Relaxed structures: Ga6AlN7

The amount of Ge in Ga6AlN7 was varied, by putting it in place of one Ga atom (site 5 of 6) in cells of 42 and 14 atoms. In each cell the atoms and the lattice relaxed.

Ga6AlN7 (R3m), relaxed in HSE06:
{"group": "R3m", "cell": {"a": 3.167, "c": 54.314}, "sites": [["Al", "3a", 0, 0, 0.1429], ["Ga", "3a", 0, 0, 0.0001], ["Ga", "3a", 0, 0, 0.2855], ["Ga", "3a", 0, 0, 0.4293], ["Ga", "3a", 0, 0, 0.571], ["Ga", "3a", 0, 0, 0.7147], ["Ga", "3a", 0, 0, 0.8565], ["N", "3a", 0, 0, 0.036], ["N", "3a", 0, 0, 0.1776], ["N", "3a", 0, 0, 0.3214], ["N", "3a", 0, 0, 0.4654], ["N", "3a", 0, 0, 0.6068], ["N", "3a", 0, 0, 0.7505], ["N", "3a", 0, 0, 0.8923]]}

Ge substituting for Ga (site 5 of 6) in Ga6AlN7 (R3m), 5.56% Ge, relaxed in r2SCAN:
42
Lattice="-0.003 5.5026 0.0021 4.7609 2.7487 0.0042 -1.5991 -0.9232 -18.1563" pbc="T T T"
N -0.012 1.828 -16.193
N 1.569 4.578 -16.191
N 3.158 7.325 -16.189
Ga -0.015 -0.006 -15.57
Ga 1.576 2.745 -15.567
Ga 3.159 5.49 -15.565
N -0.054 0.02 -13.566
N 1.62 2.77 -13.564
N 3.162 5.444 -13.562
Ga 1.579 0.912 -12.905
Ga -0.01 3.664 -12.905
Ge 3.165 3.662 -12.915
N 1.581 0.913 -10.952
N -0.008 3.665 -10.952
N 3.167 3.664 -11.002
Al 0.009 1.84 -10.354
Al 1.564 4.59 -10.352
Al 3.166 7.315 -10.35
N -0.01 1.829 -8.486
N 3.169 1.836 -8.485
N 1.586 4.579 -8.485
Ga 1.58 2.747 -7.802
Ga -0.005 5.499 -7.803
Ga 3.168 5.501 -7.8
N 1.583 2.749 -5.865
N -0.005 5.501 -5.866
N 3.169 5.5 -5.863
Ga 1.585 0.915 -5.206
Ga -0.004 3.667 -5.206
Ga 3.171 3.665 -5.205
N 1.584 0.915 -3.259
N -0.004 3.667 -3.259
N 3.171 3.665 -3.258
Ga -0.003 1.833 -2.609
Ga 3.172 1.831 -2.608
Ga 1.583 4.583 -2.608
N -0.003 1.833 -0.65
N 3.172 1.831 -0.651
N 1.583 4.583 -0.651
Ga 1.585 2.75 -0.01
Ga 3.169 5.501 -0.008
Ga 4.756 8.249 -0.005

Ge substituting for Ga (site 5 of 6) in Ga6AlN7 (R3m), 5.56% Ge, relaxed in PBEsol:
42
Lattice="0.0007 5.4985 0.0003 4.7629 2.7499 0.0005 -1.5892 -0.9175 -18.1368" pbc="T T T"
N 0.001 1.834 -16.176
N 1.584 4.583 -16.175
N 3.175 7.328 -16.175
Ga -0.004 0.001 -15.55
Ga 1.589 2.75 -15.55
Ga 3.174 5.495 -15.55
N -0.042 0.024 -13.557
N 1.628 2.773 -13.556
N 3.175 5.45 -13.556
Ga 1.586 0.916 -12.891
Ga -0.001 3.665 -12.891
Ge 3.174 3.665 -12.905
N 3.175 3.666 -10.999
N 1.587 0.917 -10.947
N 0 3.666 -10.947
Al 0.015 1.841 -10.351
Al 1.573 4.591 -10.35
Al 3.176 7.315 -10.35
N -0.006 1.829 -8.476
N 3.174 1.839 -8.476
N 1.592 4.579 -8.476
Ga 1.585 2.748 -7.8
Ga 0.002 5.497 -7.8
Ga 3.175 5.501 -7.8
N 1.587 2.749 -5.86
N 0.001 5.498 -5.86
N 3.175 5.499 -5.86
Ga 1.587 0.916 -5.203
Ga 0 3.665 -5.203
Ga 3.175 3.666 -5.205
N 1.587 0.917 -3.254
N 0 3.665 -3.254
N 3.175 3.666 -3.255
Ga 0 1.832 -2.605
Ga 3.175 1.833 -2.606
Ga 1.588 4.582 -2.606
N 0 1.833 -0.647
N 3.175 1.833 -0.649
N 1.588 4.582 -0.649
Ga 1.589 2.75 -0.009
Ga 0.001 5.497 -0.008
Ga 3.174 5.499 -0.008

Ge substituting for Ga (site 5 of 6) in Ga6AlN7 (R3m), 5.56% Ge, relaxed in HSE06:
42
Lattice="-0.0036 5.4986 0.0022 4.7565 2.7462 0.0044 -1.5982 -0.9227 -18.1402" pbc="T T T"
N -0.01 1.828 -16.172
N 1.566 4.576 -16.173
N 3.154 7.318 -16.17
Ga -0.017 -0.006 -15.55
Ga 1.577 2.744 -15.548
Ga 3.155 5.485 -15.546
N -0.055 0.017 -13.555
N 1.625 2.772 -13.55
N 3.156 5.44 -13.55
Ga 1.574 0.912 -12.888
Ga -0.011 3.657 -12.888
Ge 3.165 3.661 -12.904
N 3.16 3.658 -11.005
N -0.01 3.663 -10.944
N 1.575 6.409 -10.942
Al 0.007 1.837 -10.351
Al 1.561 4.585 -10.346
Al 3.16 7.309 -10.344
N -0.012 1.827 -8.483
N 3.167 1.834 -8.48
N 1.584 4.576 -8.48
Ga 1.578 2.745 -7.802
Ga -0.006 5.495 -7.801
Ga 3.165 5.496 -7.799
N 1.581 2.746 -5.864
N -0.005 5.497 -5.863
N 3.166 5.496 -5.861
Ga 1.583 0.914 -5.203
Ga -0.005 3.664 -5.203
Ga 3.168 3.662 -5.202
N 1.583 0.914 -3.254
N -0.005 3.664 -3.254
N 3.168 3.663 -3.253
Ga -0.003 1.832 -2.605
Ga 3.169 1.83 -2.605
Ga 1.581 4.58 -2.605
N -0.002 1.832 -0.644
N 3.169 1.83 -0.645
N 1.581 4.58 -0.645
Ga 1.585 2.749 -0.006
Ga 3.166 5.496 -0.005
Ga 4.751 8.243 -0.003

Ge substituting for Ga (site 5 of 6) in Ga6AlN7 (R3m), 16.7% Ge, relaxed in r2SCAN:
14
Lattice="1.6011 2.7733 0 -1.6011 2.7733 0 0 -1.8488 18.0341" pbc="T T T"
N 0 0 1.955
Ga 0 3.698 2.582
N 0 3.698 4.615
Ge 0 1.849 5.202
N 0 1.849 7.135
Al 0 0 7.726
N 0 0 9.595
Ga 0 3.698 10.261
N 0 3.698 12.201
Ga 0 1.849 12.848
N 0 1.849 14.794
Ga 0 0 15.437
N 0 0 17.389
Ga 0 3.698 18.025

Ge substituting for Ga (site 5 of 6) in Ga6AlN7 (R3m), 16.7% Ge, relaxed in PBEsol:
14
Lattice="1.5993 2.7701 0 -1.5993 2.7701 0 0 -1.8467 18.0376" pbc="T T T"
N 0 0 1.956
Ga 0 3.693 2.58
N 0 3.693 4.61
Ge 0 1.847 5.214
N 0 1.847 7.135
Al 0 0 7.725
N 0 0 9.599
Ga 0 3.693 10.261
N 0 3.693 12.204
Ga 0 1.847 12.849
N 0 1.847 14.797
Ga 0 0 15.439
N 0 0 17.393
Ga 0 3.693 18.028

Ge substituting for Ga (site 5 of 6) in Ga6AlN7 (R3m), 16.7% Ge, relaxed in HSE06:
14
Lattice="1.5999 2.7711 0 -1.5999 2.7711 0 0 -1.8474 18.0238" pbc="T T T"
N 0 0 1.958
Ga 0 3.695 2.586
N 0 3.695 4.621
Ge 0 1.847 5.204
N 0 1.847 7.126
Al 0 0 7.717
N 0 0 9.584
Ga 0 3.695 10.249
N 0 3.695 12.189
Ga 0 1.847 12.838
N 0 1.847 14.785
Ga 0 0 15.428
N 0 0 17.381
Ga 0 3.695 18.018
